Relaxed structures: Ti3Pt3GeSi2

One point defect at a time was put into Ti3Pt3GeSi2: Ti vacancy (site 1 of 2); Ti vacancy (site 2 of 2); Ge vacancy. The perfect cell has 36 atoms. Its lattice was held, and the atoms relaxed.

A neutral Ti vacancy (site 1 of 2) in Ti3Pt3GeSi2 (Imm2), 36-atom cell, relaxed in r2SCAN:
35
Lattice="-4.1656 0 -5.8952 -4.1656 0 5.8952 -4.1656 12.5039 0" pbc="T T T"
Pt -6.248 6.369 -4.323
Ti -4.169 2.083 -2.991
Si -6.248 4.213 -2.971
Ti -8.359 10.385 -2.951
Ti -8.37 6.287 -2.904
Si -6.248 8.346 -2.817
Pt -8.32 4.129 -1.529
Pt -4.177 4.129 -1.529
Pt -8.365 8.387 -1.466
Pt -4.131 8.387 -1.466
Pt -8.321 12.502 -1.451
Ti -2.083 0.005 0.009
Si -8.331 2.088 -0.034
Si -4.166 2.088 -0.034
Ti -6.248 4.166 -0.013
Ti -2.083 4.245 -0.033
Ge -8.344 6.261 0.011
Ge -4.152 6.261 0.011
Si -8.324 10.417 0.003
Si -4.173 10.417 0.003
Ti -10.414 12.424 -0.014
Ti -6.248 8.323 0.066
Pt -6.248 2.079 1.42
Pt -2.083 2.173 1.418
Pt -10.414 10.23 1.446
Pt -6.248 6.227 1.542
Pt -6.248 10.4 1.46
Ge -2.083 0.029 2.924
Ti -4.162 2.083 2.904
Si -6.248 4.137 2.926
Ti -8.304 10.385 2.944
Ge -10.414 12.464 2.917
Ti -8.292 6.287 2.991
Si -6.248 8.338 2.991
Pt -8.341 12.502 4.444

A neutral Ti vacancy (site 1 of 2) in Ti3Pt3GeSi2 (Imm2), 36-atom cell, relaxed in PBEsol:
35
Lattice="-4.1467 0 -5.8683 -4.1467 0 5.8683 -4.1467 12.4459 0" pbc="T T T"
Pt -6.22 6.35 -4.31
Ti -4.15 2.071 -2.978
Si -6.22 4.197 -2.962
Ti -8.33 6.261 -2.89
Ti -8.318 10.336 -2.938
Si -6.22 8.307 -2.797
Pt -8.282 4.111 -1.522
Pt -4.158 4.111 -1.522
Pt -8.334 8.349 -1.448
Pt -4.106 8.349 -1.448
Pt -8.283 12.443 -1.446
Ti -2.073 0.006 0.009
Si -8.293 2.079 -0.035
Si -4.147 2.079 -0.035
Ti -6.22 4.147 -0.014
Ti -2.073 4.229 -0.032
Ge -8.306 6.229 0.011
Ge -4.134 6.229 0.011
Si -8.284 10.372 0.005
Si -4.156 10.372 0.005
Ti -10.367 12.363 -0.012
Ti -6.22 8.283 0.067
Pt -6.22 2.069 1.411
Pt -2.073 2.163 1.41
Pt -10.367 10.169 1.43
Pt -6.22 6.199 1.535
Pt -6.22 10.352 1.455
Ge -2.073 0.031 2.91
Ti -4.143 2.071 2.89
Si -6.22 4.116 2.913
Ti -8.269 10.336 2.93
Ge -10.367 12.399 2.897
Ti -8.256 6.261 2.979
Si -6.22 8.3 2.977
Pt -8.303 12.443 4.423

A neutral Ti vacancy (site 1 of 2) in Ti3Pt3GeSi2 (Imm2), 36-atom cell, relaxed in r2SCAN+rVV10:
35
Lattice="-4.1555 0 -5.8807 -4.1555 0 5.8807 -4.1555 12.4727 0" pbc="T T T"
Pt -6.233 6.361 -4.316
Ti -4.159 2.077 -2.984
Si -6.233 4.205 -2.966
Ti -8.35 6.272 -2.897
Ti -8.338 10.359 -2.944
Si -6.233 8.325 -2.805
Pt -8.3 4.12 -1.525
Pt -4.167 4.12 -1.525
Pt -8.351 8.366 -1.457
Pt -4.116 8.366 -1.457
Pt -8.301 12.47 -1.449
Ti -2.078 0.005 0.009
Si -8.311 2.083 -0.035
Si -4.156 2.083 -0.035
Ti -6.233 4.156 -0.013
Ti -2.078 4.237 -0.033
Ge -8.325 6.246 0.011
Ge -4.141 6.246 0.011
Si -8.305 10.391 0.004
Si -4.162 10.391 0.004
Ti -10.389 12.391 -0.014
Ti -6.233 8.302 0.066
Pt -6.233 2.072 1.416
Pt -2.078 2.168 1.414
Pt -10.389 10.197 1.44
Pt -6.233 6.211 1.537
Pt -6.233 10.375 1.457
Ge -2.078 0.03 2.916
Ti -4.152 2.077 2.897
Si -6.233 4.126 2.919
Ti -8.284 10.359 2.937
Ge -10.389 12.429 2.907
Ti -8.272 6.272 2.984
Si -6.233 8.317 2.985
Pt -8.321 12.47 4.432

A neutral Ti vacancy (site 2 of 2) in Ti3Pt3GeSi2 (Imm2), 36-atom cell, spin-polarized, relaxed in r2SCAN:
{"group": "Fmm2", "cell": {"a": 8.331, "b": 25.008, "c": 11.79}, "sites": [["Ge", "4a", 0, 0, 0.0047], ["Ge", "4a", 0, 0, 0.503], ["Ge", "8b", 0.25, 0.25, 0.2475], ["Pt", "8c", 0, 0.0832, 0.3724], ["Pt", "8c", 0, 0.0857, 0.8743], ["Pt", "8c", 0, 0.2486, 0.3776], ["Pt", "8d", 0.2462, 0, 0.1364], ["Pt", "16e", 0.2488, 0.165, 0.6203], ["Si", "8c", 0, 0.1653, 0.4972], ["Si", "8c", 0, 0.1674, 0.9981], ["Si", "16e", 0.2489, 0.0839, 0.7509], ["Ti", "4a", 0, 0, 0.7572], ["Ti", "8b", 0.25, 0.25, 0.4988], ["Ti", "8c", 0, 0.1651, 0.2463], ["Ti", "8c", 0, 0.1669, 0.7484], ["Ti", "16e", 0.2469, 0.0819, 0.0011]]}

A neutral Ti vacancy (site 2 of 2) in Ti3Pt3GeSi2 (Imm2), 36-atom cell, spin-polarized, relaxed in PBEsol (doubtful):
{"group": "Fmm2", "cell": {"a": 8.293, "b": 24.892, "c": 11.737}, "sites": [["Ge", "4a", 0, 0, 0.0062], ["Ge", "4a", 0, 0, 0.5056], ["Ge", "8b", 0.25, 0.25, 0.2468], ["Pt", "8c", 0, 0.0821, 0.3716], ["Pt", "8c", 0, 0.0857, 0.8748], ["Pt", "8c", 0, 0.2484, 0.3769], ["Pt", "8d", 0.2466, 0, 0.1377], ["Pt", "16e", 0.2485, 0.1649, 0.6197], ["Si", "8c", 0, 0.1649, 0.4965], ["Si", "8c", 0, 0.1676, 0.9978], ["Si", "16e", 0.2487, 0.0842, 0.7512], ["Ti", "4a", 0, 0, 0.7585], ["Ti", "8b", 0.25, 0.25, 0.4982], ["Ti", "8c", 0, 0.1649, 0.2457], ["Ti", "8c", 0, 0.1669, 0.7483], ["Ti", "16e", 0.2471, 0.0813, 0.0014]]}

A neutral Ti vacancy (site 2 of 2) in Ti3Pt3GeSi2 (Imm2), 36-atom cell, spin-polarized, relaxed in r2SCAN+rVV10:
{"group": "Fmm2", "cell": {"a": 8.311, "b": 24.945, "c": 11.761}, "sites": [["Ge", "4a", 0, 0, 0.0051], ["Ge", "4a", 0, 0, 0.5036], ["Ge", "8b", 0.25, 0.25, 0.2473], ["Pt", "8c", 0, 0.0828, 0.3722], ["Pt", "8c", 0, 0.0856, 0.8745], ["Pt", "8c", 0, 0.2485, 0.3773], ["Pt", "8d", 0.2458, 0, 0.1368], ["Pt", "16e", 0.2487, 0.165, 0.6202], ["Si", "8c", 0, 0.1652, 0.497], ["Si", "8c", 0, 0.1675, 0.998], ["Si", "16e", 0.249, 0.0839, 0.751], ["Ti", "4a", 0, 0, 0.7574], ["Ti", "8b", 0.25, 0.25, 0.4986], ["Ti", "8c", 0, 0.165, 0.2462], ["Ti", "8c", 0, 0.1669, 0.7484], ["Ti", "16e", 0.2469, 0.0817, 0.0012]]}

A neutral Ge vacancy in Ti3Pt3GeSi2 (Imm2), 36-atom cell, spin-polarized, relaxed in r2SCAN:
{"group": "Fmm2", "cell": {"a": 8.331, "b": 25.008, "c": 11.79}, "sites": [["Ge", "4a", 0, 0, 0.9985], ["Ge", "8b", 0.25, 0.25, 0.2498], ["Pt", "8c", 0, 0.0857, 0.3697], ["Pt", "8c", 0, 0.0857, 0.8739], ["Pt", "8c", 0, 0.2494, 0.38], ["Pt", "8d", 0.2497, 0, 0.1317], ["Pt", "16e", 0.2498, 0.1649, 0.6225], ["Si", "8c", 0, 0.1659, 0.5011], ["Si", "8c", 0, 0.1667, 0.0002], ["Si", "16e", 0.2461, 0.0835, 0.7501], ["Ti", "4a", 0, 0, 0.2488], ["Ti", "4a", 0, 0, 0.754], ["Ti", "8b", 0.25, 0.25, 0.0013], ["Ti", "8c", 0, 0.1663, 0.2489], ["Ti", "8c", 0, 0.1672, 0.7498], ["Ti", "16e", 0.2479, 0.0828, 0.4988]]}

A neutral Ge vacancy in Ti3Pt3GeSi2 (Imm2), 36-atom cell, spin-polarized, relaxed in PBEsol:
{"group": "Fmm2", "cell": {"a": 8.293, "b": 24.892, "c": 11.737}, "sites": [["Ge", "4a", 0, 0, 0.9978], ["Ge", "8b", 0.25, 0.25, 0.25], ["Pt", "8c", 0, 0.0849, 0.3696], ["Pt", "8c", 0, 0.0859, 0.8739], ["Pt", "8c", 0, 0.2492, 0.3803], ["Pt", "8d", 0.25, 0, 0.6306], ["Pt", "16e", 0.2499, 0.1648, 0.6229], ["Si", "8c", 0, 0.1657, 0.5014], ["Si", "8c", 0, 0.1667, 0.0005], ["Si", "16e", 0.2457, 0.0832, 0.7501], ["Ti", "4a", 0, 0, 0.2468], ["Ti", "4a", 0, 0, 0.7531], ["Ti", "8b", 0.25, 0.25, 0.0018], ["Ti", "8c", 0, 0.1659, 0.2498], ["Ti", "8c", 0, 0.1674, 0.75], ["Ti", "16e", 0.2481, 0.0826, 0.4987]]}

A neutral Ge vacancy in Ti3Pt3GeSi2 (Imm2), 36-atom cell, spin-polarized, relaxed in r2SCAN+rVV10:
{"group": "Fmm2", "cell": {"a": 8.311, "b": 24.945, "c": 11.761}, "sites": [["Ge", "4a", 0, 0, 0.9983], ["Ge", "8b", 0.25, 0.25, 0.2499], ["Pt", "8c", 0, 0.0855, 0.3699], ["Pt", "8c", 0, 0.0857, 0.8739], ["Pt", "8c", 0, 0.2494, 0.3799], ["Pt", "8d", 0.2499, 0, 0.1312], ["Pt", "16e", 0.2499, 0.165, 0.6226], ["Si", "8c", 0, 0.1658, 0.5011], ["Si", "8c", 0, 0.1667, 0.0002], ["Si", "16e", 0.2461, 0.0835, 0.7501], ["Ti", "4a", 0, 0, 0.2487], ["Ti", "4a", 0, 0, 0.7536], ["Ti", "8b", 0.25, 0.25, 0.0014], ["Ti", "8c", 0, 0.1662, 0.2491], ["Ti", "8c", 0, 0.1673, 0.7499], ["Ti", "16e", 0.2479, 0.0827, 0.4988]]}
